Monoclinic Zn3SeTe2 from first principles

Zn3SeTe2 was built from Pb3SeTe2 (C2/c) by replacing Pb by Zn.

How was it computed?
r2SCAN: meta-GGA DFT (VASP), gave the structure
PBEsol: plane-wave DFT (VASP), relaxed for itself
MACE-MPA-0: machine-learned potential, relaxed for itself

Computing times, on virtual CPUs of a shared Intel Xeon server
Method | k-points | One run
r2SCAN (VASP) | 5×5×5 | not given
r2SCAN (GPAW) | 5×5×5 | 8.4 min on 8 CPUs
PBEsol (VASP) | 5×5×5 | not given
MACE-MPA-0 | n/a | under 1 s on 1 CPU
One run is the wall time to compute the 12-atom cell from scratch, at fixed geometry with those k-points, plus any analysis of its bands, orbitals and charges, which differs between methods.

A machine-learned potential finds that this structure, once disturbed, distorts and gains at least 113 meV per atom. The density of states is a broadened average over interpolated bands, and can be 20% or more from the value at the Fermi level itself.

Where are the atoms?
data_Zn3SeTe2
_symmetry_space_group_name_H-M 'C2/c'
_symmetry_Int_Tables_number 15
_cell_length_a 6.885
_cell_length_b 12.248
_cell_length_c 6.848
_cell_angle_alpha 90
_cell_angle_beta 110.21
_cell_angle_gamma 90
loop_
_atom_site_label
_atom_site_fract_x
_atom_site_fract_y
_atom_site_fract_z
Se1 0 0.0984 0.75
Te1 0 0.2239 0.25
Te2 0 0.5705 0.25
Zn1 0.25 0.25 0
Zn2 0.2129 0.0625 0.4905

What does the calculation predict?
Method | Formation energy (eV/atom) | Volume per atom (Å³) | Bulk modulus (GPa) | Density of states within 0.4 eV of E_F (states/eV per atom)
r2SCAN | −0.327 | 22.58 | n/a | 0.27
PBEsol | −0.234 | 21.49 | n/a | 0.37
MACE-MPA-0 | −0.283 | 23.08 | 36 | n/a

It has no band gap in r2SCAN.

What is known of its stability?
At 0 K, MACE-MPA-0 finds it unstable, with imaginary vibration at the zone centre (down to 40i cm⁻¹).